Relaxed structures: WMoP2As2

In WMoP2As2, a fraction x of the W atoms was replaced by Re. Every composition used one cell of 12 atoms with 2 of these sites, and the atoms and the lattice relaxed.

WMoP2As2 (P1), relaxed in PBEsol (VASP):
12
Lattice="-0.0587 -1.5975 -5.714 5.1281 3.1942 0 5.128 -3.194 -0.0005" pbc="T T T"
As 1.902 -1.597 -4.915
As 7.03 -1.597 -4.915
Mo 5.012 -3.195 -4.665
Mo 5.012 -0.001 -4.665
P 3.601 -1.597 -3.367
P 8.729 -1.597 -3.368
As 6.136 -3.194 -2.333
As 6.136 0 -2.333
W 2.627 -1.597 -1.103
W 7.755 -1.597 -1.103
P 4.473 0 -0.76
P 9.601 0 -0.76

ReMoP2As2 (P1), relaxed in PBEsol (VASP):
12
Lattice="0.0628 -1.5534 -5.7025 5.23 3.1058 -0.1113 5.2299 -3.1057 -0.1118" pbc="T T T"
As 7.238 -1.553 -5.122
As 2.008 -1.553 -5.011
Mo 5.151 -3.106 -4.695
Mo 5.151 0 -4.694
P 8.936 -1.553 -3.563
P 3.706 -1.553 -3.452
As 6.315 0 -2.424
As 1.085 0 -2.312
Re 8.024 -1.553 -1.336
Re 2.794 -1.553 -1.224
P 9.848 0 -0.935
P 4.618 0 -0.823
